Relaxed structures: U2PtC2

Films of U2PtC2 with (110) faces were cut to different thicknesses. Each has the bulk's composition, and bare surfaces. Indices refer to the conventional cell of the ordered crystal (I4/mmm). The in-plane lattice was held at the bulk's, and all atoms relaxed.

U2PtC2 (I4/mmm), spin-polarized, relaxed in LDA:
{"group": "I4/mmm", "cell": {"a": 3.462, "c": 12.284}, "sites": [["C", "4e", 0, 0, 0.1689], ["Pt", "2a", 0, 0, 0], ["U", "4e", 0, 0, 0.3524]]}

The (110) surface of U2PtC2 (I4/mmm), 4.9 Å film, spin-polarized, relaxed in PBEsol:
10
Lattice="6.6598 -0.0003 0 -1.8193 4.5744 0 0 0 15.4611" pbc="T T F"
U 1.738 0.691 6.468
U 3.102 3.883 6.468
C 3.809 1.515 6.625
C 1.031 3.059 6.625
Pt -0.91 2.287 6.714
Pt 0 0 8.747
C 1.941 0.772 8.837
C 2.9 3.802 8.837
U 4.012 1.596 8.993
U 0.828 2.978 8.993

The (110) surface of U2PtC2 (I4/mmm), 4.9 Å film, spin-polarized, relaxed in LDA:
10
Lattice="6.6123 -0.0045 0 -1.8092 4.5491 0 0 0 15.4611" pbc="T T F"
U 1.72 0.684 6.467
U 3.083 3.861 6.467
C 3.78 1.503 6.645
C 1.023 3.041 6.645
Pt -0.905 2.275 6.729
Pt 0 0 8.732
C 1.928 0.767 8.816
C 2.875 3.778 8.816
U 3.988 1.586 8.994
U 0.815 2.959 8.994

The (110) surface of U2PtC2 (I4/mmm), 7.4 Å film, spin-polarized, relaxed in PBEsol:
15
Lattice="6.6598 -0.0003 0 -1.8193 4.5744 0 0 0 17.9221" pbc="T T F"
U 1.732 0.689 6.527
C 3.799 1.511 6.5
C 1.042 3.063 6.5
U 3.108 3.885 6.527
Pt -0.91 2.287 6.597
Pt 0 0 8.961
C 1.931 0.768 8.961
U 4.052 1.612 8.961
U 0.788 2.962 8.961
C 2.909 3.806 8.961
Pt -0.91 2.287 11.325
U 1.732 0.689 11.395
C 3.799 1.511 11.423
C 1.042 3.063 11.423
U 3.108 3.885 11.395

The (110) surface of U2PtC2 (I4/mmm), 7.4 Å film, spin-polarized, relaxed in LDA:
15
Lattice="6.6123 -0.0045 0 -1.8092 4.5491 0 0 0 17.9221" pbc="T T F"
U 1.711 0.68 6.537
C 3.768 1.499 6.518
C 1.035 3.046 6.518
U 3.092 3.864 6.537
Pt -0.905 2.275 6.612
Pt 0 0 8.961
C 1.918 0.763 8.961
U 4.026 1.601 8.961
U 0.777 2.943 8.961
C 2.885 3.782 8.961
Pt -0.905 2.275 11.31
U 1.711 0.68 11.385
C 3.768 1.499 11.404
C 1.035 3.046 11.404
U 3.092 3.864 11.385

The (110) surface of U2PtC2 (I4/mmm), 9.8 Å film, spin-polarized, relaxed in PBEsol:
20
Lattice="6.6598 -0.0003 0 -1.8193 4.5744 0 0 0 20.3832" pbc="T T F"
U 1.736 0.69 6.495
C 3.802 1.512 6.542
C 1.038 3.062 6.542
U 3.104 3.884 6.495
Pt -0.91 2.287 6.651
Pt 0 0 8.897
C 1.931 0.768 8.872
C 2.909 3.806 8.872
U 4.049 1.611 9.001
U 0.791 2.964 9.001
U 1.701 0.676 11.382
U 3.14 3.898 11.382
C 3.819 1.519 11.511
Pt -0.91 2.287 11.486
C 1.022 3.055 11.511
Pt 0 0 13.733
C 1.948 0.775 13.841
C 2.893 3.8 13.841
U 4.014 1.596 13.888
U 0.826 2.978 13.888

The (110) surface of U2PtC2 (I4/mmm), 9.8 Å film, spin-polarized, relaxed in LDA:
20
Lattice="6.6123 -0.0045 0 -1.8092 4.5491 0 0 0 20.3832" pbc="T T F"
U 1.718 0.683 6.512
U 3.085 3.861 6.512
C 3.772 1.5 6.57
C 1.031 3.044 6.57
Pt -0.905 2.275 6.67
Pt 0 0 8.898
C 1.92 0.763 8.875
C 2.884 3.781 8.875
U 4.024 1.601 9.012
U 0.779 2.944 9.012
U 1.683 0.67 11.371
U 3.12 3.875 11.371
C 3.788 1.507 11.509
Pt -0.905 2.275 11.485
C 1.015 3.038 11.509
Pt 0 0 13.713
C 1.935 0.77 13.814
C 2.868 3.775 13.814
U 3.99 1.587 13.871
U 0.813 2.958 13.871
